Al4Ga2As3I3 (Cm)

This crystal was modelled from Ga2AsI (Cm; itself made from GaTe by substitution) by replacing 66.7% of the Ga by Al in an ordered pattern.

We optimised the atoms and lattice with plane-wave rVV10 in our DFT code, keeping the symmetry.

Computing times, on virtual CPUs of a shared Intel Xeon (Granite Rapids) server
Method | k-points | One run
rVV10 (our DFT code) | 8×8×3 | 3.9 min on 2 CPUs
r2SCAN+rVV10 (VASP) | 8×8×3 | not given
One run is the wall time to compute the 12-atom cell from scratch, at fixed geometry with those k-points, plus any analysis of its bands, orbitals and charges, which differs between methods.

An atom moved by 1.2 Å as the cell relaxed, so its bonds may not be those that it was built with. The formation energy's elemental references include the I2 molecule. The density of states is a broadened average over interpolated bands, and can be 20% or more from the value at the Fermi level itself. The geometry comes from the rVV10 functional, which tends to make lattice constants too large, by up to about 3%.

The crystal is monoclinic (Cm). Its primitive cell in fractional coordinates:
a, b, c = 4.058, 8.365, 11.17 Å; α, β, γ = 106.24°, 90°, 104.04°
Al 0.1449 0.2898 0.3222
Al 0.3042 0.6084 0.2845
Al 0.7455 0.4909 0.6724
Al 0.4482 0.8964 0.9501
Ga 0.7521 0.5043 0.4483
Ga 0.5875 0.1749 0.1192
As 0.1761 0.3521 0.0951
As 0.8863 0.7726 0.3746
As 0.5584 0.1167 0.338
I 0.8361 0.6721 0.9744
I 0.139 0.278 0.7132
I 0.4218 0.8437 0.7082

Property | rVV10
Formation energy (eV/atom) | −0.287
Volume per atom (Å³) | 29.35
Density of states within 0.4 eV of E_F (states/eV per atom) | 0.25

It has no band gap in rVV10.